Monoclinic Sc4CoSb from first principles

The starting structure is a calculated one from the Alexandria database (agm005809117).

We optimised the atoms and lattice with plane-wave r2SCAN in our DFT code, keeping the symmetry. For comparison we relaxed it with PBEsol (our DFT code) and the machine-learned potential PET-OMat-S+D3(BJ).

Computing times, on virtual CPUs of a shared AMD EPYC server
Method | k-points | One run
r2SCAN (our DFT code) | 4×4×6 | 1.7 min on 1 CPU
r2SCAN (VASP) | 4×4×6 | not given
PBEsol (our DFT code) | 4×4×6 | 57 s on 1 CPU
SCAN+rVV10 (VASP) | 4×4×6 | not given
r2SCAN+rVV10 (our DFT code) | 4×4×6 | 60 s on 1 CPU
HSE06 (our DFT code) | 2×2×3 | 78 s on 1 CPU
PET-OMat-S+D3(BJ) | n/a | under 1 s on 1 CPU
One run is the wall time to compute the 12-atom cell from scratch, at fixed geometry with those k-points, plus any analysis of its bands, orbitals and charges, which differs between methods. Semilocal runs correct the energies, forces and stresses of HSE06 (our DFT code) for a coarse k-mesh, and a single run's time leaves them out.

The properties listed below are for a state with no moment on Co.

data_Sc4CoSb
_symmetry_space_group_name_H-M 'C2/c'
_symmetry_Int_Tables_number 15
_cell_length_a 8.274
_cell_length_b 12.378
_cell_length_c 5.578
_cell_angle_alpha 90
_cell_angle_beta 113.73
_cell_angle_gamma 90
loop_
_atom_site_label
_atom_site_fract_x
_atom_site_fract_y
_atom_site_fract_z
Sc1 0.1079 0.1661 0.5686
Sc2 0.2748 0.0709 0.1505
Co1 0 0 0.75
Sb1 0 0.3713 0.25

At 0 K, PBEsol finds no imaginary vibration at the zone centre.

Property | Method and value
Formation energy (eV/atom) | r2SCAN gives −0.525, PBEsol gives −0.529, PET-OMat-S+D3(BJ) gives −0.523
Volume per atom (Å³) | r2SCAN gives 21.79, PBEsol gives 20.95, PET-OMat-S+D3(BJ) gives 20.74
Bulk modulus (GPa) | PBEsol gives 66, PET-OMat-S+D3(BJ) gives 69
Shear modulus (GPa) | PBEsol gives 24, PET-OMat-S+D3(BJ) gives 28
Debye temperature from elasticity (K) | PBEsol gives 273, PET-OMat-S+D3(BJ) gives 290
Highest TO phonon at Γ (cm⁻¹) | PBEsol gives 264, PET-OMat-S+D3(BJ) gives 270

It has no band gap in r2SCAN. It has none in HSE06 either.